Relaxed structures: La3Ti2N3O4

In La3Ti2N3O4, every La atom was replaced by Al or Sc. Each began in the structure of La3Ti2N3O4, and the atoms and the lattice relaxed within its symmetry.

La3Ti2N3O4 (I-4m2), unstable to distortion according to a learned potential, relaxed in LDA (CP2K):
{"group": "I-4m2", "cell": {"a": 3.879, "c": 20.478}, "sites": [["La", "2a", 0, 0, 0], ["La", "4e", 0, 0, 0.1819], ["N", "2b", 0, 0, 0.5], ["N", "4f", 0, 0.5, 0.0991], ["O", "4e", 0, 0, 0.2965], ["O", "4f", 0, 0.5, 0.6051], ["Ti", "4e", 0, 0, 0.4069]]}

Al3Ti2N3O4 (I-4m2), unstable to distortion according to a learned potential, relaxed in LDA (CP2K):
{"group": "I-4m2", "cell": {"a": 3.747, "c": 17.863}, "sites": [["Al", "2a", 0, 0, 0], ["Al", "4e", 0, 0, 0.1787], ["N", "2b", 0, 0, 0.5], ["N", "4f", 0, 0.5, 0.1283], ["O", "4e", 0, 0, 0.2733], ["O", "4f", 0, 0.5, 0.6318], ["Ti", "4e", 0, 0, 0.3875]]}

Sc3Ti2N3O4 (I-4m2), unstable to distortion according to a learned potential, relaxed in LDA (CP2K):
{"group": "I-4m2", "cell": {"a": 3.729, "c": 18.719}, "sites": [["N", "2a", 0, 0, 0], ["N", "4f", 0, 0.5, 0.5971], ["O", "4e", 0, 0, 0.2144], ["O", "4f", 0, 0.5, 0.1269], ["Sc", "2b", 0, 0, 0.5], ["Sc", "4e", 0, 0, 0.3162], ["Ti", "4e", 0, 0, 0.1026]]}
